Relaxed structures: Pt2PdNi5

The amount of Ag in Pt2PdNi5 was varied, by putting it in place of one Ni atom (site 1 of 5) in cells of 32 and 8 atoms. In each cell the atoms and the lattice relaxed.

Ag substituting for Ni (site 1 of 5) in Pt2PdNi5 (R3m), 5% Ag, spin-polarized, relaxed in PBEsol:
{"group": "R3m", "cell": {"a": 5.287, "c": 49.801}, "sites": [["Ag", "3a", 0, 0, 0.1228], ["Ni", "3a", 0, 0, 0.2482], ["Ni", "3a", 0, 0, 0.7523], ["Ni", "3a", 0, 0, 0.8776], ["Ni", "3a", 0, 0, 0.9995], ["Ni", "9b", 0.1667, 0.3334, 0.4572], ["Ni", "9b", 0.1668, 0.3336, 0.5816], ["Ni", "9b", 0.1679, 0.3358, 0.3326], ["Ni", "9b", 0.1679, 0.3359, 0.2107], ["Ni", "9b", 0.176, 0.352, 0.084], ["Pd", "3a", 0, 0, 0.6238], ["Pd", "9b", 0, 0.5, 0.6239], ["Pt", "3a", 0, 0, 0.3741], ["Pt", "3a", 0, 0, 0.5003], ["Pt", "9b", 0.0002, 0.5001, 0.3755], ["Pt", "9b", 0.0022, 0.5011, 0.5017]]}

Ag substituting for Ni (site 1 of 5) in Pt2PdNi5 (R3m), 20% Ag, spin-polarized, relaxed in PBEsol:
8
Lattice="-2.6711 0 0 1.3356 -2.3132 0 1.3356 0.7711 16.9373" pbc="T T T"
Ag -1.336 -0.771 2.196
Ni 0 -1.542 4.377
Pt 0 0 6.46
Ni 1.336 -0.771 8.556
Pd 0 -1.542 10.637
Ni 0 0 12.73
Ni 1.336 -0.771 14.577
Pt 0 -1.542 16.686
